Computed properties of Mg6Te5Se (C2/m)

This crystal was derived from MgSe (Fm-3m) by replacing 83.3% of the Se by Te in an ordered pattern.

HSE06: hybrid DFT (our DFT code), gave the structure
r2SCAN: meta-GGA DFT (our DFT code), relaxed for itself
PET-OMat-S: machine-learned potential, relaxed for itself

Computing times, on virtual CPUs of a shared AMD EPYC server
Method | k-points | One run
HSE06 (our DFT code) | 5×4×5 | 1.7 min on 6 CPUs
r2SCAN (our DFT code) | 5×4×5 | 2.1 min on 1 CPU
LAK (VASP) | 5×4×5 | not given
HSE12 (our DFT code) | 3×3×3 | 90 s on 2 CPUs
PET-OMat-S | n/a | under 1 s on 1 CPU
One run is the wall time to compute the 12-atom cell from scratch, at fixed geometry with those k-points, plus any analysis of its bands, orbitals and charges, which differs between methods. Semilocal runs correct the energies, forces and stresses of HSE12 (our DFT code) for a coarse k-mesh, and a single run's time leaves them out.

Spin-orbit coupling is left out of the properties listed below, though the crystal holds Te.

The crystal is monoclinic (C2/m). Its primitive cell in extended XYZ format, in Å:
12
Lattice="2.9291 2.9289 -5.8597 2.9259 5.8531 2.9259 5.8597 -2.9289 -2.9291" pbc="T T T"
Mg 2.91 2.907 -5.738
Mg 2.947 2.948 -0.124
Mg 2.902 0.115 -2.957
Mg 5.735 2.948 -2.912
Mg 5.981 -0.021 -5.878
Mg 8.815 2.811 -5.833
Te 5.866 5.854 -2.943
Te 5.854 2.928 -5.856
Te 5.857 2.925 -0.003
Te 5.863 -0.001 -2.934
Te 8.776 2.925 -2.922
Se 2.928 2.928 -2.931

At 0 K, PBEsol in our DFT code finds no imaginary vibration at the zone centre. Its HSE06 energy of mixing from MgSe and MgTe in the Fm-3m structure is +14 meV/atom.

Property | Method and value
Band gap (eV) | HSE06 gives 1.18, r2SCAN gives 1.08
Formation energy (eV/atom) | HSE06 gives −1.032, r2SCAN gives −1.052, PET-OMat-S gives −0.873
Volume per atom (Å³) | HSE06 gives 25.12, r2SCAN gives 25.35, PET-OMat-S gives 25.71
Bulk modulus (GPa) | HSE06 gives 52, r2SCAN gives 52, PET-OMat-S gives 49

In HSE06 the gap is direct in this ordered cell. PBEsol in our DFT code disagrees on the band gap, giving 0.52 eV. VdW-DF-cx in the program VASP disagrees on the band gap, giving 0.63 eV.